Relaxed structures: IrAl3

Films of IrAl3 with (010) faces were cut to different thicknesses. Each has the bulk's composition, and bare surfaces. Indices refer to the conventional cell of the ordered crystal (C2/m). On the cubic axes of the simpler crystal in which Al and Ir aren't told apart, (010) is of the type {110}. The in-plane lattice was held at the bulk's, and all atoms relaxed.

The (010) surface of IrAl3 (C2/m), 4.4 Å film, relaxed in PBEsol (VASP):
12
Lattice="4.5748 0.001 0 -1.2986 8.7262 0 0 0 15.9037" pbc="T T F"
Al 3.103 2.219 6.437
Al 0.173 6.508 6.437
Al 0 0 6.608
Ir 1.638 4.364 6.597
Ir 2.287 0 7.952
Al 0.939 2.299 7.952
Al -0.649 4.363 7.952
Al 2.337 6.428 7.952
Al 0 0 9.296
Ir 1.638 4.364 9.306
Al 3.103 2.219 9.467
Al 0.173 6.508 9.467

The (010) surface of IrAl3 (C2/m), 5.8 Å film, relaxed in PBEsol (VASP):
16
Lattice="4.5748 0.001 0 -1.2986 8.7262 0 0 0 17.3555" pbc="T T F"
Al 3.002 2.243 6.431
Al 0.274 6.484 6.431
Al 0 0 6.63
Ir 1.638 4.364 6.823
Ir 2.287 0 7.675
Al 0.858 2.253 7.944
Al -0.649 4.363 7.882
Al 2.418 6.475 7.944
Al 3.067 2.112 9.411
Al 0.209 6.616 9.411
Al 0 0 9.473
Ir 1.638 4.364 9.681
Ir 2.287 0 10.533
Al -0.649 4.363 10.725
Al 0.923 2.121 10.924
Al 2.353 6.606 10.924

The (010) surface of IrAl3 (C2/m), 7.3 Å film, relaxed in PBEsol (VASP):
20
Lattice="4.5748 0.001 0 -1.2986 8.7262 0 0 0 18.8073" pbc="T T F"
Al 3.097 2.219 6.405
Al 0.179 6.508 6.405
Al 0 0 6.625
Ir 1.638 4.364 6.644
Ir 2.287 0 7.894
Al 0.909 2.279 7.869
Al -0.649 4.363 7.876
Al 2.367 6.448 7.869
Al 0 0 9.404
Al 3.073 2.113 9.404
Ir 1.638 4.364 9.404
Al 0.203 6.614 9.404
Ir 2.287 0 10.913
Al 0.909 2.279 10.939
Al -0.649 4.363 10.931
Al 2.367 6.448 10.939
Al 0 0 12.182
Ir 1.638 4.364 12.164
Al 3.097 2.219 12.402
Al 0.179 6.508 12.402

The (010) surface of IrAl3 (C2/m), 8.7 Å film, relaxed in PBEsol (VASP):
24
Lattice="4.5748 0.001 0 -1.2986 8.7262 0 0 0 20.2592" pbc="T T F"
Al 3.071 2.224 6.41
Al 0.205 6.503 6.41
Al 0 0 6.664
Ir 1.638 4.364 6.696
Ir 2.287 0 7.885
Al 0.889 2.279 7.878
Al -0.649 4.363 7.854
Al 2.387 6.449 7.878
Al 0 0 9.445
Al 3.062 2.114 9.368
Al 0.214 6.613 9.368
Ir 1.638 4.364 9.508
Ir 2.287 0 10.751
Al -0.649 4.363 10.814
Al 0.864 2.25 10.891
Al 2.413 6.477 10.891
Al 0 0 12.405
Al 3.036 2.086 12.382
Ir 1.638 4.364 12.374
Al 0.24 6.642 12.382
Ir 2.287 0 13.564
Al -0.649 4.363 13.596
Al 0.855 2.14 13.849
Al 2.422 6.587 13.849
